Relaxed structures: AuInCr4Se8

In AuInCr4Se8, every Cr atom was replaced by V, Fe, Co or Ga. Each began in the structure of AuInCr4Se8, and the atoms and the lattice relaxed within its symmetry.

AuInGa4Se8 (F-43m), held on the lattice of AuInCr4Se8, relaxed in PBEsol:
{"group": "F-43m", "cell": {"a": 10.62}, "sites": [["Au", "4d", 0.25, 0.25, 0.75], ["Ga", "16e", 0.1191, 0.1191, 0.1191], ["In", "4b", 0, 0, 0.5], ["Se", "16e", 0.1159, 0.1159, 0.8841], ["Se", "16e", 0.1383, 0.1383, 0.3617]]}
